Relaxed structures: InGaP2

Films of InGaP2 with (11-20) faces were cut to different thicknesses. Each has the bulk's composition, and bare surfaces. Indices refer to the conventional cell of the ordered crystal (R3m). On the cubic axes of the simpler crystal in which Ga and In aren't told apart, (11-20) is of the type {110}. The in-plane lattice was held at the bulk's, and all atoms relaxed.

The (11-20) surface of InGaP2 (R3m), 4.1 Å film, relaxed in PBE (VASP):
8
Lattice="7.0432 0 0 -2.3323 6.6212 0 0 0 15.0265" pbc="T T F"
P 3.797 2.43 6.18
P -1.078 5.603 6.411
In 3.36 0.162 7.223
Ga 5.687 3.391 7.187
Ga 6.853 0.081 7.839
In 2.194 3.473 7.803
P 0.088 2.293 8.616
P 2.63 5.741 8.846

The (11-20) surface of InGaP2 (R3m), 6.1 Å film, relaxed in PBE (VASP):
12
Lattice="7.0432 0 0 -2.3323 6.6212 0 0 0 17.053" pbc="T T F"
P 3.628 2.572 6.197
P -1.265 5.72 6.384
In 3.367 0.12 6.765
Ga 5.688 3.421 6.923
P 0.078 2.319 8.526
In 2.55 3.185 8.526
P 2.606 5.743 8.526
Ga -2.146 6.47 8.526
Ga 5.688 3.421 10.13
In 3.367 0.12 10.288
P -1.265 5.72 10.669
P 3.628 2.572 10.856

The (11-20) surface of InGaP2 (R3m), 8.1 Å film, relaxed in PBE (VASP):
16
Lattice="7.0432 0 0 -2.3323 6.6212 0 0 0 19.0794" pbc="T T F"
P 3.646 2.563 6.124
P -1.271 5.723 6.436
In 3.333 0.168 6.89
Ga 5.638 3.431 7.015
In 2.456 3.245 8.317
Ga -2.226 6.532 8.476
P 0.031 2.358 8.561
P 2.551 5.774 8.607
P 3.717 2.463 10.473
P -1.135 5.668 10.518
Ga -1.06 3.221 10.603
In 1.29 6.556 10.763
Ga 6.804 0.121 12.065
In 2.166 3.479 12.189
P -0.105 2.413 12.643
P 2.479 5.874 12.956
